Relaxed structures: RbBS3

In RbBS3, one Rb atom in 8 was replaced by K, Cs or Ba. All runs used one cell of 40 atoms, in which the atoms and the lattice relaxed.

K substituting for Rb in RbBS3 (P21/c), 1 in 8, relaxed in HSE06:
40
Lattice="-5.613 0 -5.7526 8.7711 0.0224 -5.5069 -0.0189 -11.979 0.0182" pbc="T T T"
S 2.583 -8.439 -10.588
K 4.424 -10.999 -9.509
B 1.151 -9.206 -9.547
S 4.845 -4.76 -9.246
S 2.982 -2.338 -9.078
S 1.727 -9.621 -7.784
S -0.091 -7.168 -7.649
S -1.998 -3.846 -7.533
S 5.196 -3.843 -7.425
B 3.581 -2.764 -7.325
Rb 0.301 -0.953 -7.321
Rb -3.566 -6.958 -6.863
Rb 3.626 -6.954 -6.751
S -1.3 -9.825 -6.671
B 0.34 -8.782 -6.731
B 7.558 -8.798 -6.589
S 5.921 -9.854 -6.526
S -3.151 -1.158 -6.535
S 4.055 -1.166 -6.401
S 2.192 -3.597 -6.273
S 0.933 -8.373 -4.973
S -0.988 -10.764 -4.855
S 6.25 -10.796 -4.715
S -2.797 -2.08 -4.716
B -4.405 -3.173 -4.641
S 4.415 -2.104 -4.592
Rb -0.482 -5.011 -4.503
B 2.796 -3.179 -4.52
Rb 6.725 -5.001 -4.395
Rb 2.821 -11.001 -3.913
B -0.468 -9.183 -3.922
S -2.065 -8.083 -3.787
S 5.177 -8.084 -3.72
S 3.269 -4.779 -3.597
S 1.407 -2.364 -3.456
S 0.15 -9.624 -2.179
S -1.672 -7.188 -1.962
B 1.998 -2.768 -1.695
Rb -1.263 -0.961 -1.697
S 0.606 -3.592 -0.642

Cs substituting for Rb in RbBS3 (P21/c), 1 in 8, relaxed in HSE06:
40
Lattice="-5.6746 -0.0108 -5.7587 8.8496 -0.0366 -5.4948 0.0221 -12.0815 -0.0437" pbc="T T T"
S 2.481 -8.386 -10.636
Cs 4.457 -11.128 -9.653
B 1.13 -9.259 -9.567
S 4.909 -4.893 -9.24
S 3.03 -2.479 -9.122
S 1.757 -9.662 -7.817
S -0.166 -7.283 -7.653
S -2.018 -3.957 -7.576
S 5.246 -3.955 -7.425
B 3.63 -2.868 -7.362
Rb 0.333 -1.008 -7.343
Rb -3.605 -7.018 -6.876
B 0.366 -8.874 -6.742
Rb 3.67 -7.04 -6.741
S -1.217 -10.007 -6.64
B 7.6 -8.853 -6.63
S -3.131 -1.263 -6.578
S 6.008 -9.964 -6.547
S 4.11 -1.257 -6.453
S 2.234 -3.668 -6.298
S 0.989 -8.449 -4.996
S -0.825 -10.903 -4.816
S -2.796 -2.184 -4.756
S 6.365 -10.868 -4.719
B -4.419 -3.259 -4.675
S 4.444 -2.164 -4.622
Rb -0.468 -5.085 -4.549
B 2.832 -3.257 -4.542
Rb 6.764 -5.09 -4.388
Rb 2.887 -11.127 -3.958
B -0.396 -9.268 -3.928
S -2.025 -8.199 -3.908
S 5.161 -8.209 -3.706
S 3.312 -4.867 -3.638
S 1.441 -2.441 -3.482
S 0.175 -9.639 -2.153
S -1.736 -7.245 -2.094
B 2.047 -2.853 -1.729
Rb -1.283 -0.991 -1.718
S 0.649 -3.66 -0.67

Ba substituting for Rb in RbBS3 (P21/c), 1 in 8, spin-polarized, relaxed in HSE06:
40
Lattice="-5.6288 0.0054 -5.8488 8.6528 0.0531 -5.4625 -0.0401 -11.933 0.0501" pbc="T T T"
S 2.542 -8.487 -10.681
B 1.07 -9.156 -9.624
Ba 4.177 -11.184 -9.293
S 4.724 -4.69 -9.172
S 2.796 -2.306 -9.145
S 1.646 -9.597 -7.872
S -0.138 -7.131 -7.691
S -2.093 -3.911 -7.577
S 5.095 -3.634 -7.422
Rb 0.176 -1 -7.378
B 3.47 -2.528 -7.347
Rb -3.613 -6.933 -6.977
S -1.403 -9.789 -6.751
B 0.247 -8.766 -6.793
Rb 3.477 -6.767 -6.708
S 3.91 -0.815 -6.703
B 7.477 -8.777 -6.583
S -3.201 -1.163 -6.559
S 5.811 -9.79 -6.488
S 2.17 -3.414 -6.225
S 0.843 -8.405 -5.034
S -1.167 -10.727 -4.915
S 6.129 -10.745 -4.677
B -4.456 -3.198 -4.684
S -2.856 -2.055 -4.722
Rb -0.477 -4.918 -4.527
B 2.848 -3.05 -4.47
Rb 6.496 -4.818 -4.377
S 4.457 -2.064 -4.434
Rb 2.77 -11.092 -3.955
B -0.557 -9.181 -3.965
S -2.126 -8.052 -3.763
S 5.164 -7.978 -3.706
S 3.17 -4.749 -3.587
S 1.395 -2.296 -3.383
S 0.115 -9.671 -2.258
S -1.639 -7.167 -1.954
B 1.96 -2.779 -1.645
Rb -1.316 -1.083 -1.594
S 0.587 -3.625 -0.588

Ba substituting for Rb in RbBS3 (P21/c), 1 in 8, spin-polarized, relaxed in PBEsol:
40
Lattice="-5.4422 0.0122 -5.7179 8.4965 0.0484 -5.4659 -0.0311 -11.6516 0.0558" pbc="T T T"
S 2.573 -8.182 -10.508
B 1.124 -8.944 -9.482
Ba 4.2 -10.863 -9.23
S 4.694 -4.65 -9.083
S 2.783 -2.235 -9.094
S 1.701 -9.378 -7.729
S -0.116 -6.916 -7.6
S -1.89 -3.781 -7.422
S 5.074 -3.558 -7.329
B 3.438 -2.472 -7.296
Rb 0.26 -0.951 -7.307
Rb -3.462 -6.734 -6.818
B 0.291 -8.528 -6.681
S 3.845 -0.754 -6.652
S -1.351 -9.561 -6.649
Rb 3.447 -6.608 -6.629
S 5.693 -9.556 -6.47
B 7.349 -8.528 -6.542
S -3.049 -1.078 -6.407
S 2.143 -3.392 -6.195
S 0.872 -8.133 -4.924
S -1.055 -10.542 -4.828
S 6.068 -10.553 -4.672
B -4.305 -3.149 -4.592
S -2.697 -2.02 -4.576
B 2.849 -2.999 -4.457
S 4.48 -2.053 -4.464
Rb -0.421 -4.791 -4.417
Rb 6.43 -4.795 -4.368
Rb 2.769 -10.799 -3.93
B -0.503 -8.98 -3.881
S -2.126 -7.923 -3.719
S 4.977 -7.849 -3.72
S 3.151 -4.679 -3.544
S 1.416 -2.182 -3.384
S 0.166 -9.444 -2.166
S -1.635 -6.944 -1.945
B 1.955 -2.689 -1.644
Rb -1.246 -1.043 -1.573
S 0.575 -3.583 -0.635

Ba substituting for Rb in RbBS3 (P21/c), 1 in 8, spin-polarized, relaxed in r2SCAN:
40
Lattice="-5.5269 0.0109 -5.7857 8.5848 0.0484 -5.4888 -0.0318 -11.8465 0.0536" pbc="T T T"
S 2.572 -8.323 -10.583
B 1.126 -9.082 -9.532
Ba 4.215 -11.055 -9.317
S 4.703 -4.703 -9.191
S 2.792 -2.285 -9.185
S 1.711 -9.514 -7.777
S -0.114 -7.051 -7.629
S -1.989 -3.864 -7.535
S 5.094 -3.635 -7.435
B 3.457 -2.515 -7.379
Rb 0.238 -0.973 -7.353
Rb -3.525 -6.855 -6.896
S -1.342 -9.729 -6.672
B 0.299 -8.67 -6.708
Rb 3.485 -6.71 -6.667
S 3.875 -0.796 -6.733
B 7.43 -8.674 -6.554
S 5.775 -9.724 -6.464
S -3.134 -1.125 -6.522
S 2.161 -3.432 -6.263
S 0.889 -8.287 -4.948
S -1.052 -10.691 -4.845
S 6.15 -10.696 -4.659
B -4.391 -3.197 -4.68
S -2.772 -2.053 -4.692
Rb -0.453 -4.884 -4.485
B 2.849 -3.05 -4.51
S 4.471 -2.083 -4.471
Rb 6.479 -4.861 -4.385
Rb 2.788 -10.996 -3.954
B -0.497 -9.123 -3.892
S -2.111 -8.029 -3.736
S 5.066 -7.962 -3.688
S 3.147 -4.746 -3.596
S 1.392 -2.249 -3.432
S 0.161 -9.589 -2.169
S -1.64 -7.085 -1.941
B 1.942 -2.745 -1.691
Rb -1.29 -1.069 -1.593
S 0.564 -3.631 -0.656
